Relaxed structures: Mg2YNbO6

In Mg2YNbO6, every Mg atom was replaced by Ca, Mn, Zn or Cd. Each began in the structure of Mg2YNbO6, and the atoms and the lattice relaxed within its symmetry.

Mg2YNbO6 (Cc), relaxed in r2SCAN (VASP):
{"group": "Cc", "cell": {"a": 11.529, "b": 7.91, "c": 6.095, "beta": 111.31}, "sites": [["Mg", "4a", 0.0009, 0.0779, 0.2554], ["Mg", "4a", 0.0019, 0.3072, 0.7523], ["Nb", "4a", 0.2484, 0.411, 0.3133], ["O", "4a", 0.0609, 0.1195, 0.6128], ["O", "4a", 0.1563, 0.4296, 0.9448], ["O", "4a", 0.1713, 0.1987, 0.2821], ["O", "4a", 0.3136, 0.3753, 0.6885], ["O", "4a", 0.3697, 0.0531, 0.0567], ["O", "4a", 0.415, 0.3455, 0.3948], ["Y", "4a", 0.2619, 0.1026, 0.6993]]}

Ca2YNbO6 (Cc), relaxed in PBE (VASP):
{"group": "Cc", "cell": {"a": 12.133, "b": 8.489, "c": 6.218, "beta": 106.82}, "sites": [["Ca", "4a", 0.0096, 0.338, 0.2368], ["Ca", "4a", 0.4973, 0.4164, 0.2331], ["Nb", "4a", 0.2527, 0.0761, 0.1748], ["O", "4a", 0.0966, 0.1344, 0.12], ["O", "4a", 0.1308, 0.4807, 0.5154], ["O", "4a", 0.1956, 0.1321, 0.8005], ["O", "4a", 0.3219, 0.2744, 0.212], ["O", "4a", 0.3408, 0.0517, 0.5189], ["O", "4a", 0.4177, 0.376, 0.8542], ["Y", "4a", 0.2372, 0.3844, 0.8343]]}

Mn2YNbO6 (Cc), spin-polarized, relaxed in PBE (VASP):
{"group": "Cc", "cell": {"a": 11.9, "b": 7.971, "c": 6.224, "beta": 111.19}, "sites": [["Mn", "4a", 0.0005, 0.3184, 0.7506], ["Mn", "4a", 0.003, 0.0844, 0.2554], ["Nb", "4a", 0.2497, 0.4136, 0.3145], ["O", "4a", 0.0638, 0.1222, 0.6148], ["O", "4a", 0.1615, 0.4288, 0.9493], ["O", "4a", 0.1753, 0.2008, 0.2857], ["O", "4a", 0.3127, 0.3736, 0.6882], ["O", "4a", 0.3614, 0.0538, 0.0528], ["O", "4a", 0.4122, 0.3444, 0.3909], ["Y", "4a", 0.2598, 0.1051, 0.6978]]}

Zn2YNbO6 (Cc), relaxed in PBE (VASP):
{"group": "Cc", "cell": {"a": 11.46, "b": 8.243, "c": 6.197, "beta": 112.22}, "sites": [["Nb", "4a", 0.2549, 0.0863, 0.1912], ["O", "4a", 0.0913, 0.1647, 0.1113], ["O", "4a", 0.1334, 0.4456, 0.4494], ["O", "4a", 0.1832, 0.121, 0.8064], ["O", "4a", 0.338, 0.2833, 0.2094], ["O", "4a", 0.3428, 0.0726, 0.5536], ["O", "4a", 0.4329, 0.3887, 0.8736], ["Y", "4a", 0.2293, 0.3839, 0.8077], ["Zn", "4a", 0.4948, 0.4222, 0.2373], ["Zn", "4a", 0.4994, 0.1955, 0.7602]]}

Cd2YNbO6 (Cc), relaxed in PBE (VASP):
{"group": "Cc", "cell": {"a": 12.253, "b": 8.552, "c": 6.252, "beta": 110.27}, "sites": [["Cd", "4a", 0.0047, 0.083, 0.264], ["Cd", "4a", 0.497, 0.1762, 0.2445], ["Nb", "4a", 0.2471, 0.42, 0.318], ["O", "4a", 0.0822, 0.1203, 0.6415], ["O", "4a", 0.1627, 0.4407, 0.9641], ["O", "4a", 0.1731, 0.2284, 0.2881], ["O", "4a", 0.3081, 0.3738, 0.6956], ["O", "4a", 0.3564, 0.0382, 0.0217], ["O", "4a", 0.4022, 0.3523, 0.3827], ["Y", "4a", 0.2665, 0.1211, 0.6798]]}

Cd2YNbO6 (Cc), held on the lattice of Mg2YNbO6, relaxed in r2SCAN (VASP):
{"group": "Cc", "cell": {"a": 11.529, "b": 7.909, "c": 6.095, "beta": 111.31}, "sites": [["Cd", "4a", 0.0015, 0.1043, 0.2869], ["Cd", "4a", 0.4833, 0.1743, 0.2528], ["Nb", "4a", 0.24, 0.4241, 0.3189], ["O", "4a", 0.0835, 0.121, 0.6704], ["O", "4a", 0.15, 0.4483, 0.9714], ["O", "4a", 0.1842, 0.199, 0.2627], ["O", "4a", 0.2973, 0.3543, 0.7034], ["O", "4a", 0.3914, 0.0018, 0.9812], ["O", "4a", 0.4062, 0.3708, 0.3998], ["Y", "4a", 0.2628, 0.0849, 0.6524]]}

Cd2YNbO6 (Cc), held on the lattice of Mg2YNbO6, relaxed in PBE (VASP):
{"group": "Cc", "cell": {"a": 11.545, "b": 8.099, "c": 6.137, "beta": 111.56}, "sites": [["Cd", "4a", 0.0167, 0.3243, 0.2514], ["Cd", "4a", 0.4968, 0.4043, 0.2153], ["Nb", "4a", 0.2611, 0.0772, 0.1824], ["O", "4a", 0.0944, 0.1336, 0.1017], ["O", "4a", 0.1123, 0.4971, 0.5146], ["O", "4a", 0.2011, 0.1406, 0.7947], ["O", "4a", 0.3179, 0.2957, 0.2355], ["O", "4a", 0.3508, 0.0504, 0.5304], ["O", "4a", 0.4156, 0.3777, 0.8332], ["Y", "4a", 0.233, 0.4028, 0.8409]]}
